Relaxed structures: PdAuAg4

One point defect at a time was put into PdAuAg4: Au-on-Pd antisite; Ag vacancy (next to 7 Ag, 2 Au and 3 Pd). The perfect cell has 36 atoms. Its lattice was held, and the atoms relaxed.

A neutral Au-on-Pd antisite in PdAuAg4 (C2/m), 36-atom cell, relaxed in r2SCAN:
{"group": "C2/m", "cell": {"a": 12.159, "b": 12.34, "c": 9.062, "beta": 116.83}, "sites": [["Ag", "4i", 0.0821, 0.5, 0.2487], ["Ag", "4i", 0.0824, 0, 0.7464], ["Ag", "4i", 0.1646, 0.5, 0.0002], ["Ag", "4i", 0.1652, 0, 0.4998], ["Ag", "8j", 0.0818, 0.3334, 0.7483], ["Ag", "8j", 0.0825, 0.1679, 0.2501], ["Ag", "8j", 0.1649, 0.3333, 0.5], ["Ag", "8j", 0.1658, 0.1676, 0], ["Au", "2a", 0, 0, 0], ["Au", "4i", 0.2478, 0.5, 0.748], ["Au", "8j", 0.25, 0.3335, 0.2502], ["Pd", "2d", 0, 0.5, 0.5], ["Pd", "4g", 0, 0.3336, 0], ["Pd", "4h", 0, 0.1668, 0.5]]}

A neutral Au-on-Pd antisite in PdAuAg4 (C2/m), 36-atom cell, relaxed in PBEsol:
{"group": "C2/m", "cell": {"a": 12.045, "b": 12.179, "c": 8.958, "beta": 116.81}, "sites": [["Ag", "4i", 0.0822, 0.5, 0.2488], ["Ag", "4i", 0.0825, 0, 0.7468], ["Ag", "4i", 0.1649, 0.5, 0.0003], ["Ag", "4i", 0.1654, 0, 0.4998], ["Ag", "8j", 0.082, 0.3334, 0.7486], ["Ag", "8j", 0.0827, 0.1678, 0.2502], ["Ag", "8j", 0.165, 0.3333, 0.5], ["Ag", "8j", 0.1659, 0.1675, 0], ["Au", "2a", 0, 0, 0], ["Au", "4i", 0.248, 0.5, 0.7482], ["Au", "8j", 0.25, 0.1665, 0.7497], ["Pd", "2d", 0, 0.5, 0.5], ["Pd", "4g", 0, 0.3336, 0], ["Pd", "4h", 0, 0.1668, 0.5]]}

A neutral Ag vacancy (next to 7 Ag, 2 Au and 3 Pd) in PdAuAg4 (C2/m), 36-atom cell, relaxed in r2SCAN:
35
Lattice="-2.784 -6.1701 -5.4045 2.784 -6.1701 5.4045 -9.0619 0 0.0672" pbc="T T T"
Ag -6.504 -6.17 -3.637
Ag -10.911 -4.144 -3.563
Au -8.202 -8.221 -2.683
Au -3.67 -6.17 -2.7
Au -8.202 -4.12 -2.683
Ag -5.469 -8.218 -1.763
Ag -9.962 -6.17 -1.766
Ag -5.469 -4.122 -1.763
Ag -9.967 -10.274 -1.718
Ag -9.967 -2.066 -1.718
Ag -2.73 -8.21 -0.878
Ag -7.275 -6.17 -0.858
Ag -2.73 -4.13 -0.878
Ag -7.242 -10.321 -0.794
Ag -7.242 -2.019 -0.794
Pd -4.521 -10.251 0.033
Pd -4.54 -6.17 0.034
Pd -4.521 -2.089 0.033
Pd -9.054 -8.231 0.061
Pd -9.054 -4.109 0.061
Ag -1.8 -10.286 0.906
Ag -6.327 -8.228 0.936
Ag -1.788 -6.17 0.907
Ag -6.327 -4.113 0.936
Ag -1.8 -2.054 0.906
Ag -3.606 -8.211 1.838
Ag -8.131 -6.17 1.849
Ag -3.606 -4.129 1.838
Ag -8.127 -2.026 1.841
Au -0.873 -8.223 2.724
Au -0.873 -4.117 2.724
Au -5.39 -6.17 2.775
Ag -2.67 -6.17 3.762
Ag 0.054 -6.17 4.536
Pd 2.78 -6.17 5.403

A neutral Ag vacancy (next to 7 Ag, 2 Au and 3 Pd) in PdAuAg4 (C2/m), 36-atom cell, relaxed in PBEsol:
35
Lattice="-2.7542 -6.0893 -5.3556 2.7542 -6.0893 5.3556 -8.9579 0 0.0629" pbc="T T T"
Ag -6.413 -6.089 -3.596
Ag -10.787 -4.088 -3.532
Au -8.108 -8.111 -2.659
Au -3.63 -6.089 -2.674
Au -8.108 -4.068 -2.659
Ag -9.852 -6.089 -1.753
Ag -9.856 -10.14 -1.709
Ag -5.406 -8.113 -1.748
Ag -5.406 -4.066 -1.748
Ag -9.856 -2.038 -1.709
Ag -2.698 -8.106 -0.872
Ag -7.189 -6.089 -0.853
Ag -2.698 -4.073 -0.872
Ag -7.16 -10.183 -0.795
Ag -7.16 -1.996 -0.795
Pd -4.473 -10.126 0.033
Pd -4.488 -6.089 0.033
Pd -4.473 -2.053 0.033
Pd 0.001 0 0.001
Pd -8.95 -8.122 0.056
Pd -8.95 -4.056 0.056
Ag -1.78 -10.151 0.899
Ag -6.256 -8.121 0.927
Ag -1.771 -6.089 0.9
Ag -6.256 -4.058 0.927
Ag -1.78 -2.027 0.899
Ag -3.566 -8.107 1.82
Ag -8.037 -6.089 1.831
Ag -3.566 -4.072 1.82
Ag -8.033 -2.001 1.823
Au -0.862 -8.116 2.698
Au -5.329 -6.089 2.746
Au -0.862 -4.063 2.698
Ag -2.637 -6.089 3.708
Ag 0.057 -6.089 4.492
